Relaxed structures: BaLaAu2Sn2

Films of BaLaAu2Sn2 with (11-20) faces were cut to different thicknesses. Each has the bulk's composition, and bare surfaces. The in-plane lattice was held at the bulk's, and all atoms relaxed.

The (11-20) surface of BaLaAu2Sn2 (P-3m1), 4.8 Å film, relaxed in r2SCAN:
12
Lattice="8.5868 0 0 0 8.3631 0 0 0 15.4114" pbc="T T F"
Sn 2.985 1.057 6.166
La 4.293 4.182 6.183
Sn 5.602 7.307 6.166
Au 5.835 1.589 6.919
Au 2.752 6.774 6.919
Ba 0 4.182 7.389
Ba 0 0 8.022
Au 2.752 2.592 8.493
Au 5.835 5.771 8.493
La 4.293 0 9.229
Sn 5.602 3.125 9.246
Sn 2.985 5.238 9.246

The (11-20) surface of BaLaAu2Sn2 (P-3m1), 4.8 Å film, relaxed in PBEsol:
12
Lattice="8.2338 0 0 0 8.3532 0 0 0 15.4114" pbc="T T F"
Sn 2.833 1.058 6.146
Sn 5.401 7.295 6.146
La 4.117 4.177 6.209
Au 5.602 1.586 6.932
Au 2.632 6.767 6.932
Ba 0 4.177 7.273
Ba 0 0 8.139
Au 2.632 2.591 8.479
Au 5.602 5.762 8.479
La 4.117 0 9.202
Sn 5.401 3.119 9.265
Sn 2.833 5.235 9.265

The (11-20) surface of BaLaAu2Sn2 (P-3m1), 7.2 Å film, relaxed in r2SCAN:
18
Lattice="8.5868 0 0 0 8.3631 0 0 0 17.8227" pbc="T T F"
Sn 2.698 1.41 6.233
Sn 5.889 6.953 6.233
Ba 0 4.182 6.399
Au 5.913 1.268 6.768
La 4.293 4.182 6.823
Au 2.674 7.095 6.768
Ba 0 0 8.911
La 4.293 0 8.911
Au 2.381 2.584 8.911
Sn 6.592 2.977 8.911
Sn 1.995 5.386 8.911
Au 6.206 5.779 8.911
La 4.293 4.182 11
Au 5.913 1.268 11.055
Au 2.674 7.095 11.055
Ba 0 4.182 11.424
Sn 2.698 1.41 11.59
Sn 5.889 6.953 11.59

The (11-20) surface of BaLaAu2Sn2 (P-3m1), 7.2 Å film, relaxed in PBEsol:
18
Lattice="8.2338 0 0 0 8.3532 0 0 0 17.8227" pbc="T T F"
Sn 2.615 1.387 6.269
Ba 0 4.177 6.315
Sn 5.618 6.966 6.269
Au 5.639 1.323 6.758
Au 2.595 7.031 6.758
La 4.117 4.177 6.886
Ba 0 0 8.911
La 4.117 0 8.911
Au 2.212 2.633 8.911
Sn 6.455 2.947 8.911
Sn 1.779 5.406 8.911
Au 6.022 5.72 8.911
La 4.117 4.177 10.936
Au 5.639 1.323 11.065
Au 2.595 7.031 11.065
Ba 0 4.177 11.507
Sn 2.615 1.387 11.554
Sn 5.618 6.966 11.554

The (11-20) surface of BaLaAu2Sn2 (P-3m1), 9.6 Å film, relaxed in r2SCAN:
24
Lattice="8.5868 0 0 0 8.3631 0 0 0 20.2341" pbc="T T F"
Sn 2.784 1.37 6.282
Sn 5.803 6.993 6.282
Ba 0 4.182 6.507
Au 5.764 1.263 6.818
La 4.293 4.182 6.831
Au 2.823 7.1 6.818
Ba 0 0 8.661
Au 2.36 2.642 8.848
Au 6.226 5.721 8.848
Sn 6.528 2.893 8.919
Sn 2.059 5.471 8.919
La 4.293 0 9.171
La 4.293 4.182 11.063
Sn 2.059 1.289 11.315
Sn 6.528 7.074 11.315
Au 6.226 1.54 11.386
Au 2.36 6.823 11.386
Ba 0 4.182 11.573
La 4.293 0 13.403
Au 2.823 2.918 13.416
Au 5.764 5.445 13.416
Ba 0 0 13.727
Sn 5.803 2.811 13.952
Sn 2.784 5.552 13.952

The (11-20) surface of BaLaAu2Sn2 (P-3m1), 9.6 Å film, relaxed in PBEsol:
24
Lattice="8.2338 0 0 0 8.3532 0 0 0 20.2341" pbc="T T F"
Sn 2.653 1.372 6.333
Sn 5.581 6.982 6.333
Ba 0 4.177 6.45
Au 5.516 1.292 6.841
Au 2.718 7.061 6.841
La 4.117 4.177 6.901
Ba 0 0 8.579
Au 2.178 2.678 8.862
Sn 6.355 2.873 8.948
Sn 1.878 5.48 8.948
Au 6.055 5.675 8.862
La 4.117 0 9.191
La 4.117 4.177 11.043
Sn 1.878 1.303 11.286
Sn 6.355 7.05 11.286
Au 6.055 1.498 11.372
Au 2.178 6.855 11.372
Ba 0 4.177 11.655
La 4.117 0 13.333
Au 2.718 2.885 13.393
Au 5.516 5.469 13.393
Ba 0 0 13.784
Sn 5.581 2.805 13.901
Sn 2.653 5.548 13.901
